Relaxed structures: CdZrO2Br2

In CdZrO2Br2, every Cd atom was replaced by Zn, Sr or Pb. Each began in the structure of CdZrO2Br2, and the atoms and the lattice relaxed within its symmetry.

CdZrO2Br2 (P4mm), unstable to distortion according to a learned potential, relaxed in PBE+D3(BJ):
{"group": "P4mm", "cell": {"a": 3.681, "c": 8.421}, "sites": [["Br", "1a", 0, 0, 0.3291], ["Br", "1b", 0.5, 0.5, 0.6672], ["Cd", "1b", 0.5, 0.5, 0.1621], ["O", "2c", 0, 0.5, 0.9823], ["Zr", "1a", 0, 0, 0.877]]}

SrZrO2Br2 (P4mm), held on the lattice of CdZrO2Br2, relaxed in PBE+D3(BJ):
{"group": "P4mm", "cell": {"a": 3.681, "c": 8.422}, "sites": [["Br", "1a", 0, 0, 0.354], ["Br", "1b", 0.5, 0.5, 0.662], ["O", "2c", 0, 0.5, 0.9739], ["Sr", "1b", 0.5, 0.5, 0.1676], ["Zr", "1a", 0, 0, 0.8688]]}
